Relaxed structures: CoPt

In CoPt, one Pt atom in 16 was replaced by Be, Y or Lu. All runs used one cell of 32 atoms, in which the atoms and the lattice relaxed.

Be substituting for Pt in CoPt (P4/mmm), 1 in 16, spin-polarized, relaxed in r2SCAN:
{"group": "I4/mmm", "cell": {"a": 7.507, "c": 14.999}, "sites": [["Be", "2b", 0, 0, 0.5], ["Co", "16n", 0, 0.2445, 0.3739], ["Co", "16n", 0, 0.2518, 0.1231], ["Pt", "2a", 0, 0, 0], ["Pt", "4c", 0, 0.5, 0], ["Pt", "4d", 0, 0.5, 0.25], ["Pt", "4e", 0, 0, 0.2454], ["Pt", "8f", 0.25, 0.25, 0.25], ["Pt", "8h", 0.2378, 0.2378, 0.5]]}

Be substituting for Pt in CoPt (P4/mmm), 1 in 16, spin-polarized, relaxed in PBEsol:
{"group": "I4/mmm", "cell": {"a": 7.455, "c": 14.694}, "sites": [["Be", "2b", 0, 0, 0.5], ["Co", "16n", 0, 0.2447, 0.3757], ["Co", "16n", 0, 0.2491, 0.1243], ["Pt", "2a", 0, 0, 0], ["Pt", "4c", 0, 0.5, 0], ["Pt", "4d", 0, 0.5, 0.25], ["Pt", "4e", 0, 0, 0.2495], ["Pt", "8f", 0.25, 0.25, 0.25], ["Pt", "8h", 0.2415, 0.2415, 0.5]]}

Be substituting for Pt in CoPt (P4/mmm), 1 in 16, spin-polarized, relaxed in HISS (doubtful: it relaxed to a cell whose proportions differ from the given one's by over 8%):
{"group": "I4/mmm", "cell": {"a": 7.942, "c": 14.286}, "sites": [["Be", "2b", 0, 0, 0.5], ["Co", "16n", 0, 0.2476, 0.3743], ["Co", "16n", 0, 0.2508, 0.1245], ["Pt", "2a", 0, 0, 0], ["Pt", "4c", 0, 0.5, 0], ["Pt", "4d", 0, 0.5, 0.25], ["Pt", "4e", 0, 0, 0.2489], ["Pt", "8f", 0.25, 0.25, 0.25], ["Pt", "8h", 0.2418, 0.2418, 0.5]]}

Be substituting for Pt in CoPt (P4/mmm), 1 in 16, spin-polarized, relaxed in HSE06:
{"group": "I4/mmm", "cell": {"a": 7.787, "c": 14.75}, "sites": [["Be", "2b", 0, 0, 0.5], ["Co", "16n", 0, 0.2453, 0.3744], ["Co", "16n", 0, 0.2518, 0.1238], ["Pt", "2a", 0, 0, 0], ["Pt", "4c", 0, 0.5, 0], ["Pt", "4d", 0, 0.5, 0.25], ["Pt", "4e", 0, 0, 0.2466], ["Pt", "8f", 0.25, 0.25, 0.25], ["Pt", "8h", 0.2391, 0.2391, 0.5]]}

Y substituting for Pt in CoPt (P4/mmm), 1 in 16, spin-polarized, relaxed in r2SCAN:
{"group": "I4/mmm", "cell": {"a": 7.683, "c": 14.865}, "sites": [["Co", "16n", 0, 0.2454, 0.1273], ["Co", "16n", 0, 0.2744, 0.3734], ["Pt", "2a", 0, 0, 0], ["Pt", "4c", 0, 0.5, 0], ["Pt", "4d", 0, 0.5, 0.25], ["Pt", "4e", 0, 0, 0.2683], ["Pt", "8f", 0.25, 0.25, 0.25], ["Pt", "8h", 0.2452, 0.2452, 0], ["Y", "2b", 0, 0, 0.5]]}

Y substituting for Pt in CoPt (P4/mmm), 1 in 16, spin-polarized, relaxed in PBEsol:
{"group": "I4/mmm", "cell": {"a": 7.582, "c": 14.699}, "sites": [["Co", "16n", 0, 0.2493, 0.126], ["Co", "16n", 0, 0.266, 0.3726], ["Pt", "2a", 0, 0, 0], ["Pt", "4c", 0, 0.5, 0], ["Pt", "4d", 0, 0.5, 0.25], ["Pt", "4e", 0, 0, 0.2573], ["Pt", "8f", 0.25, 0.25, 0.25], ["Pt", "8h", 0.2462, 0.2462, 0], ["Y", "2b", 0, 0, 0.5]]}

Y substituting for Pt in CoPt (P4/mmm), 1 in 16, spin-polarized, relaxed in HISS (doubtful: it relaxed to a cell whose proportions differ from the given one's by over 8%):
{"group": "I4/mmm", "cell": {"a": 8.099, "c": 14.247}, "sites": [["Co", "16n", 0, 0.2442, 0.1268], ["Co", "16n", 0, 0.2685, 0.3712], ["Pt", "2a", 0, 0, 0], ["Pt", "4c", 0, 0.5, 0], ["Pt", "4d", 0, 0.5, 0.25], ["Pt", "4e", 0, 0, 0.262], ["Pt", "8f", 0.25, 0.25, 0.25], ["Pt", "8h", 0.2489, 0.2489, 0], ["Y", "2b", 0, 0, 0.5]]}

Y substituting for Pt in CoPt (P4/mmm), 1 in 16, spin-polarized, relaxed in HSE06:
{"group": "I4/mmm", "cell": {"a": 7.972, "c": 14.532}, "sites": [["Co", "16n", 0, 0.2453, 0.1263], ["Co", "16n", 0, 0.2683, 0.3717], ["Pt", "2a", 0, 0, 0], ["Pt", "4c", 0, 0.5, 0], ["Pt", "4d", 0, 0.5, 0.25], ["Pt", "4e", 0, 0, 0.2616], ["Pt", "8f", 0.25, 0.25, 0.25], ["Pt", "8h", 0.2484, 0.2484, 0], ["Y", "2b", 0, 0, 0.5]]}

Lu substituting for Pt in CoPt (P4/mmm), 1 in 16, spin-polarized, relaxed in r2SCAN:
{"group": "I4/mmm", "cell": {"a": 7.66, "c": 14.855}, "sites": [["Co", "16n", 0, 0.2459, 0.127], ["Co", "16n", 0, 0.2709, 0.3737], ["Lu", "2b", 0, 0, 0.5], ["Pt", "2a", 0, 0, 0], ["Pt", "4c", 0, 0.5, 0], ["Pt", "4d", 0, 0.5, 0.25], ["Pt", "4e", 0, 0, 0.2663], ["Pt", "8f", 0.25, 0.25, 0.25], ["Pt", "8h", 0.2468, 0.2468, 0]]}

Lu substituting for Pt in CoPt (P4/mmm), 1 in 16, spin-polarized, relaxed in PBEsol:
{"group": "I4/mmm", "cell": {"a": 7.563, "c": 14.695}, "sites": [["Co", "16n", 0, 0.2492, 0.1257], ["Co", "16n", 0, 0.2628, 0.373], ["Lu", "2b", 0, 0, 0.5], ["Pt", "2a", 0, 0, 0], ["Pt", "4c", 0, 0.5, 0], ["Pt", "4d", 0, 0.5, 0.25], ["Pt", "4e", 0, 0, 0.2561], ["Pt", "8f", 0.25, 0.25, 0.25], ["Pt", "8h", 0.2477, 0.2477, 0]]}

Lu substituting for Pt in CoPt (P4/mmm), 1 in 16, spin-polarized, relaxed in HISS (doubtful: it relaxed to a cell whose proportions differ from the given one's by over 8%):
{"group": "I4/mmm", "cell": {"a": 8.119, "c": 14.093}, "sites": [["Co", "16n", 0, 0.2446, 0.1264], ["Co", "16n", 0, 0.2662, 0.3721], ["Lu", "2b", 0, 0, 0.5], ["Pt", "2a", 0, 0, 0], ["Pt", "4c", 0, 0.5, 0], ["Pt", "4d", 0, 0.5, 0.25], ["Pt", "4e", 0, 0, 0.2613], ["Pt", "8f", 0.25, 0.25, 0.25], ["Pt", "8h", 0.2499, 0.2499, 0.5]]}

Lu substituting for Pt in CoPt (P4/mmm), 1 in 16, spin-polarized, relaxed in HSE06:
{"group": "I4/mmm", "cell": {"a": 7.959, "c": 14.512}, "sites": [["Co", "16n", 0, 0.2457, 0.1261], ["Co", "16n", 0, 0.2667, 0.3722], ["Lu", "2b", 0, 0, 0.5], ["Pt", "2a", 0, 0, 0], ["Pt", "4c", 0, 0.5, 0], ["Pt", "4d", 0, 0.5, 0.25], ["Pt", "4e", 0, 0, 0.2609], ["Pt", "8f", 0.25, 0.25, 0.25], ["Pt", "8h", 0.2496, 0.2496, 0]]}
